Relaxed structures: GaAlB2N4

In GaAlB2N4, every N atom was replaced by P, As or Sb. Each began in the structure of GaAlB2N4, and the atoms and the lattice relaxed within its symmetry.

GaAlB2N4 (Pmm2), unstable to distortion according to a learned potential, relaxed in rev-vdW-DF2 (VASP):
{"group": "Pmm2", "cell": {"a": 2.933, "b": 5.495, "c": 5.073}, "sites": [["Al", "1a", 0, 0, 0.1684], ["B", "1b", 0, 0.5, 0.8333], ["B", "1d", 0.5, 0.5, 0.3345], ["Ga", "1c", 0.5, 0, 0.6645], ["N", "1a", 0, 0, 0.8393], ["N", "1b", 0, 0.5, 0.1676], ["N", "1c", 0.5, 0, 0.3262], ["N", "1d", 0.5, 0.5, 0.6661]]}

GaAlB2P4 (Pmm2), unstable to distortion according to a learned potential, relaxed in rev-vdW-DF2 (VASP):
{"group": "Pmm2", "cell": {"a": 3.4, "b": 4.784, "c": 8.062}, "sites": [["Al", "1a", 0, 0, 0.1642], ["B", "1b", 0, 0.5, 0.8735], ["B", "1d", 0.5, 0.5, 0.2506], ["Ga", "1c", 0.5, 0, 0.6432], ["P", "1a", 0, 0, 0.852], ["P", "1b", 0, 0.5, 0.117], ["P", "1c", 0.5, 0, 0.3556], ["P", "1d", 0.5, 0.5, 0.7439]]}

GaAlB2As4 (Pmm2), unstable to distortion according to a learned potential, relaxed in rev-vdW-DF2 (VASP):
{"group": "Pmm2", "cell": {"a": 3.507, "b": 4.973, "c": 8.642}, "sites": [["Al", "1a", 0, 0, 0.1637], ["As", "1a", 0, 0, 0.8596], ["As", "1b", 0, 0.5, 0.1142], ["As", "1c", 0.5, 0, 0.3582], ["As", "1d", 0.5, 0.5, 0.7346], ["B", "1b", 0, 0.5, 0.8706], ["B", "1d", 0.5, 0.5, 0.257], ["Ga", "1c", 0.5, 0, 0.6421]]}

GaAlB2Sb4 (Pmm2), unstable to distortion according to a learned potential, relaxed in rev-vdW-DF2 (VASP):
{"group": "Pmm2", "cell": {"a": 3.697, "b": 5.362, "c": 9.606}, "sites": [["Al", "1a", 0, 0, 0.1505], ["B", "1b", 0, 0.5, 0.8737], ["B", "1d", 0.5, 0.5, 0.267], ["Ga", "1c", 0.5, 0, 0.6396], ["Sb", "1a", 0, 0, 0.8628], ["Sb", "1b", 0, 0.5, 0.1165], ["Sb", "1c", 0.5, 0, 0.3579], ["Sb", "1d", 0.5, 0.5, 0.732]]}
